Relaxed structures: KRbMgZn2Se4

In KRbMgZn2Se4, every Mg atom was replaced by Ca, Sr or Cd. Each began in the structure of KRbMgZn2Se4, and the atoms and the lattice relaxed within its symmetry.

KRbCaZn2Se4 (Cm), relaxed in PBEsol:
{"group": "Cm", "cell": {"a": 15.642, "b": 4.096, "c": 7.927, "beta": 109.3}, "sites": [["Ca", "2a", 0.4991, 0.5, 0.001], ["K", "2a", 0.3772, 0.5, 0.4514], ["Rb", "2a", 0.1278, 0, 0.5467], ["Se", "2a", 0.0211, 0.5, 0.7616], ["Se", "2a", 0.2067, 0, 0.1718], ["Se", "2a", 0.2937, 0.5, 0.8282], ["Se", "2a", 0.4759, 0, 0.2407], ["Zn", "2a", 0.1705, 0.5, 0.975], ["Zn", "2a", 0.3282, 0, 0.0236]]}

KRbSrZn2Se4 (Cm), relaxed in PBEsol:
{"group": "Cm", "cell": {"a": 16.099, "b": 4.163, "c": 8.103, "beta": 111.03}, "sites": [["K", "2a", 0.3787, 0.5, 0.4459], ["Rb", "2a", 0.128, 0, 0.5487], ["Se", "2a", 0.0246, 0.5, 0.7529], ["Se", "2a", 0.2092, 0, 0.1684], ["Se", "2a", 0.29, 0.5, 0.835], ["Se", "2a", 0.4727, 0, 0.248], ["Sr", "2a", 0.4989, 0.5, 0.9999], ["Zn", "2a", 0.1711, 0.5, 0.9732], ["Zn", "2a", 0.3268, 0, 0.028]]}

KRbCdZn2Se4 (Cm), relaxed in PBEsol:
{"group": "Cm", "cell": {"a": 15.984, "b": 4.007, "c": 7.702, "beta": 108.78}, "sites": [["Cd", "2a", 0.0037, 0, 0.0022], ["K", "2a", 0.1236, 0, 0.5392], ["Rb", "2a", 0.3741, 0.5, 0.4624], ["Se", "2a", 0.0243, 0.5, 0.7734], ["Se", "2a", 0.2103, 0, 0.1836], ["Se", "2a", 0.2867, 0.5, 0.8166], ["Se", "2a", 0.4772, 0, 0.2232], ["Zn", "2a", 0.1731, 0.5, 0.9825], ["Zn", "2a", 0.3271, 0, 0.0169]]}

KRbCdZn2Se4 (Cm), held on the lattice of KRbMgZn2Se4, relaxed in r2SCAN:
{"group": "Cm", "cell": {"a": 15.728, "b": 3.999, "c": 7.816, "beta": 108.27}, "sites": [["Cd", "2a", 0.4984, 0.5, 0.0004], ["K", "2a", 0.3759, 0.5, 0.4621], ["Rb", "2a", 0.1262, 0, 0.537], ["Se", "2a", 0.0217, 0.5, 0.7756], ["Se", "2a", 0.2115, 0, 0.1815], ["Se", "2a", 0.2907, 0.5, 0.8173], ["Se", "2a", 0.4759, 0, 0.2278], ["Zn", "2a", 0.1723, 0.5, 0.9816], ["Zn", "2a", 0.3274, 0, 0.0168]]}

KRbCdZn2Se4 (Cm), held on the lattice of KRbMgZn2Se4, relaxed in PBEsol:
{"group": "Cm", "cell": {"a": 15.438, "b": 3.977, "c": 7.755, "beta": 108.19}, "sites": [["Cd", "2a", 0.0005, 0, 0.9982], ["K", "2a", 0.125, 0, 0.541], ["Rb", "2a", 0.3735, 0.5, 0.4597], ["Se", "2a", 0.0221, 0.5, 0.7694], ["Se", "2a", 0.2082, 0, 0.1838], ["Se", "2a", 0.2901, 0.5, 0.818], ["Se", "2a", 0.4806, 0, 0.2269], ["Zn", "2a", 0.1723, 0.5, 0.9828], ["Zn", "2a", 0.3278, 0, 0.0201]]}
